Relaxed structures: C

One point defect at a time was put into pure C: C vacancy; H interstitial; F interstitial. The perfect cell has 72 atoms. Its lattice was held, and the atoms relaxed.

A neutral C vacancy in C (P63/mmc), 72-atom cell, spin-polarized, relaxed in r2SCAN:
{"group": "P3m1", "cell": {"a": 7.51, "c": 8.338}, "sites": [["C", "1a", 0, 0, 0.2329], ["C", "1a", 0, 0, 0.5333], ["C", "1a", 0, 0, 0.7201], ["C", "1b", "1/3", "2/3", 0.0313], ["C", "1b", "1/3", "2/3", 0.2183], ["C", "1b", "1/3", "2/3", 0.531], ["C", "1b", "1/3", "2/3", 0.7185], ["C", "1c", "2/3", "1/3", 0.0314], ["C", "1c", "2/3", "1/3", 0.2186], ["C", "1c", "2/3", "1/3", 0.5311], ["C", "1c", "2/3", "1/3", 0.7183], ["C", "3d", 0.2211, 0.1105, 0.2815], ["C", "3d", 0.222, 0.444, 0.9682], ["C", "3d", 0.2221, 0.4442, 0.2809], ["C", "3d", 0.2222, 0.4443, 0.4683], ["C", "3d", 0.2223, 0.4445, 0.7814], ["C", "3d", 0.2232, 0.1116, 0.4703], ["C", "3d", 0.2237, 0.1119, 0.7829], ["C", "3d", 0.2382, 0.1191, 0.9626], ["C", "3d", 0.5555, 0.1109, 0.281], ["C", "3d", 0.5555, 0.111, 0.7814], ["C", "3d", 0.5555, 0.1111, 0.4685], ["C", "3d", 0.5558, 0.1116, 0.9678], ["C", "6e", 0.0001, 0.3336, 0.5315], ["C", "6e", 0.0005, 0.3305, 0.0317], ["C", "6e", 0.0005, 0.3339, 0.7183], ["C", "6e", 0.3326, 0.0001, 0.2184]]}

A neutral C vacancy in C (P63/mmc), 72-atom cell, spin-polarized, relaxed in PBEsol:
{"group": "P3m1", "cell": {"a": 7.496, "c": 8.322}, "sites": [["C", "1a", 0, 0, 0.2321], ["C", "1a", 0, 0, 0.5333], ["C", "1a", 0, 0, 0.7202], ["C", "1b", "1/3", "2/3", 0.0313], ["C", "1b", "1/3", "2/3", 0.2183], ["C", "1b", "1/3", "2/3", 0.5311], ["C", "1b", "1/3", "2/3", 0.7185], ["C", "1c", "2/3", "1/3", 0.0316], ["C", "1c", "2/3", "1/3", 0.2187], ["C", "1c", "2/3", "1/3", 0.5312], ["C", "1c", "2/3", "1/3", 0.7182], ["C", "3d", 0.2209, 0.1105, 0.2812], ["C", "3d", 0.222, 0.444, 0.9682], ["C", "3d", 0.2221, 0.4442, 0.2809], ["C", "3d", 0.2222, 0.4444, 0.4683], ["C", "3d", 0.2223, 0.4445, 0.7814], ["C", "3d", 0.2231, 0.1116, 0.4702], ["C", "3d", 0.2237, 0.1119, 0.783], ["C", "3d", 0.2392, 0.1196, 0.9628], ["C", "3d", 0.5555, 0.1109, 0.2811], ["C", "3d", 0.5555, 0.111, 0.7814], ["C", "3d", 0.5555, 0.1111, 0.4684], ["C", "3d", 0.5559, 0.1118, 0.9677], ["C", "6e", 0.0001, 0.3336, 0.5315], ["C", "6e", 0.0005, 0.3339, 0.7183], ["C", "6e", 0.0006, 0.3304, 0.0319], ["C", "6e", 0.3327, 0.0001, 0.2184]]}

A neutral H interstitial in C (P63/mmc), 72-atom cell, spin-polarized, relaxed in r2SCAN:
{"group": "P-6m2", "cell": {"a": 7.51, "c": 8.338}, "sites": [["C", "2g", 0, 0, 0.1344], ["C", "2g", 0, 0, 0.4089], ["C", "2h", "1/3", "2/3", 0.0935], ["C", "2h", "1/3", "2/3", 0.4063], ["C", "2i", "2/3", "1/3", 0.0935], ["C", "2i", "2/3", "1/3", 0.4062], ["C", "6n", 0.1109, 0.5555, 0.1561], ["C", "6n", 0.1111, 0.5555, 0.3435], ["C", "6n", 0.1122, 0.2244, 0.1645], ["C", "6n", 0.1132, 0.2264, 0.3487], ["C", "6n", 0.4444, 0.2222, 0.1563], ["C", "6n", 0.4445, 0.2222, 0.3436], ["C", "12o", 0.332, 0, 0.0943], ["C", "12o", 0.3349, 0.0002, 0.4074], ["H", "1a", 0, 0, 0]]}

A neutral H interstitial in C (P63/mmc), 72-atom cell, spin-polarized, relaxed in PBEsol:
{"group": "Amm2", "cell": {"a": 8.322, "b": 7.496, "c": 12.984}, "sites": [["C", "4c", 0.0935, 0, 0.7778], ["C", "4c", 0.0935, 0, 0.4445], ["C", "4c", 0.1354, 0, 0.1111], ["C", "4c", 0.1561, 0, 0.5557], ["C", "4c", 0.1563, 0, 0.8889], ["C", "4c", 0.1645, 0, 0.2235], ["C", "4c", 0.3434, 0, 0.5556], ["C", "4c", 0.3435, 0, 0.8889], ["C", "4c", 0.3489, 0, 0.2243], ["C", "4c", 0.4063, 0, 0.7778], ["C", "4c", 0.4063, 0, 0.4445], ["C", "4c", 0.4087, 0, 0.1111], ["C", "8f", 0.0943, 0.166, 0.9451], ["C", "8f", 0.0943, 0.1679, 0.6111], ["C", "8f", 0.0943, 0.1661, 0.2772], ["C", "8f", 0.1561, 0.1668, 0.3888], ["C", "8f", 0.1563, 0.1667, 0.7222], ["C", "8f", 0.1644, 0.1686, 0.0549], ["C", "8f", 0.3434, 0.1667, 0.3889], ["C", "8f", 0.3435, 0.1666, 0.7222], ["C", "8f", 0.3489, 0.1698, 0.0545], ["C", "8f", 0.4074, 0.1651, 0.6112], ["C", "8f", 0.4074, 0.1673, 0.9436], ["C", "8f", 0.4074, 0.1677, 0.2785], ["H", "2a", 0, 0, 0.1112]]}

A neutral F interstitial in C (P63/mmc), 72-atom cell, spin-polarized, relaxed in r2SCAN:
{"group": "Pm", "cell": {"a": 7.51, "b": 8.338, "c": 7.51, "beta": 120.0}, "sites": [["C", "2c", 0.1112, 0.4084, 0.5525], ["C", "2c", 0.1112, 0.4095, 0.8891], ["C", "2c", 0.1114, 0.4075, 0.2244], ["C", "2c", 0.1118, 0.0938, 0.2225], ["C", "2c", 0.1125, 0.1574, 0.8918], ["C", "2c", 0.1138, 0.0959, 0.5587], ["C", "2c", 0.2225, 0.3435, 0.4444], ["C", "2c", 0.2226, 0.1562, 0.4452], ["C", "2c", 0.2251, 0.1642, 0.1169], ["C", "2c", 0.2255, 0.3497, 0.1176], ["C", "2c", 0.2273, 0.3541, 0.7743], ["C", "2c", 0.2285, 0.1758, 0.7768], ["C", "2c", 0.4427, 0.0955, 0.8899], ["C", "2c", 0.444, 0.0938, 0.2225], ["C", "2c", 0.4446, 0.4063, 0.5559], ["C", "2c", 0.445, 0.0935, 0.5566], ["C", "2c", 0.4464, 0.4075, 0.2244], ["C", "2c", 0.4486, 0.4085, 0.8902], ["C", "2c", 0.5553, 0.3435, 0.4444], ["C", "2c", 0.556, 0.3434, 0.7786], ["C", "2c", 0.556, 0.1562, 0.4452], ["C", "2c", 0.5563, 0.3435, 0.112], ["C", "2c", 0.5564, 0.1559, 0.7794], ["C", "2c", 0.5565, 0.1563, 0.1125], ["C", "2c", 0.7746, 0.4084, 0.5525], ["C", "2c", 0.775, 0.4085, 0.8902], ["C", "2c", 0.7783, 0.4062, 0.2233], ["C", "2c", 0.7783, 0.0958, 0.5588], ["C", "2c", 0.7786, 0.0933, 0.2239], ["C", "2c", 0.7805, 0.0955, 0.8899], ["C", "2c", 0.8803, 0.3541, 0.7743], ["C", "2c", 0.8817, 0.1757, 0.7769], ["C", "2c", 0.8891, 0.3435, 0.112], ["C", "2c", 0.8893, 0.1563, 0.1126], ["C", "2c", 0.8893, 0.3435, 0.4454], ["C", "2c", 0.8898, 0.1562, 0.4463], ["F", "1a", 0.0795, 0, 0.8248]]}

A neutral F interstitial in C (P63/mmc), 72-atom cell, spin-polarized, relaxed in PBEsol:
{"group": "Pm", "cell": {"a": 7.496, "b": 8.322, "c": 7.496, "beta": 120.0}, "sites": [["C", "2c", 0.111, 0.4084, 0.5523], ["C", "2c", 0.1112, 0.4094, 0.889], ["C", "2c", 0.1112, 0.4075, 0.2242], ["C", "2c", 0.1118, 0.0936, 0.2228], ["C", "2c", 0.1127, 0.1555, 0.8921], ["C", "2c", 0.114, 0.0957, 0.5587], ["C", "2c", 0.2226, 0.3434, 0.4444], ["C", "2c", 0.2227, 0.1563, 0.4454], ["C", "2c", 0.2251, 0.3493, 0.1169], ["C", "2c", 0.2253, 0.1634, 0.1172], ["C", "2c", 0.2271, 0.3543, 0.7745], ["C", "2c", 0.2291, 0.1758, 0.7769], ["C", "2c", 0.443, 0.0953, 0.8901], ["C", "2c", 0.4443, 0.0936, 0.2228], ["C", "2c", 0.4446, 0.4064, 0.5559], ["C", "2c", 0.445, 0.0934, 0.5567], ["C", "2c", 0.4463, 0.4075, 0.2242], ["C", "2c", 0.4488, 0.4086, 0.8905], ["C", "2c", 0.5552, 0.3434, 0.4444], ["C", "2c", 0.556, 0.3432, 0.7786], ["C", "2c", 0.556, 0.1563, 0.4454], ["C", "2c", 0.5564, 0.3433, 0.1121], ["C", "2c", 0.5564, 0.156, 0.7795], ["C", "2c", 0.5567, 0.1564, 0.1128], ["C", "2c", 0.7747, 0.4084, 0.5524], ["C", "2c", 0.7751, 0.4086, 0.8905], ["C", "2c", 0.778, 0.0957, 0.5587], ["C", "2c", 0.7784, 0.4063, 0.2234], ["C", "2c", 0.7787, 0.0932, 0.2241], ["C", "2c", 0.7804, 0.0953, 0.8901], ["C", "2c", 0.8807, 0.3542, 0.7745], ["C", "2c", 0.8812, 0.1757, 0.7769], ["C", "2c", 0.889, 0.3433, 0.1121], ["C", "2c", 0.8894, 0.1564, 0.1128], ["C", "2c", 0.8894, 0.3433, 0.4454], ["C", "2c", 0.8899, 0.1562, 0.4464], ["F", "1a", 0.0768, 0, 0.8199]]}
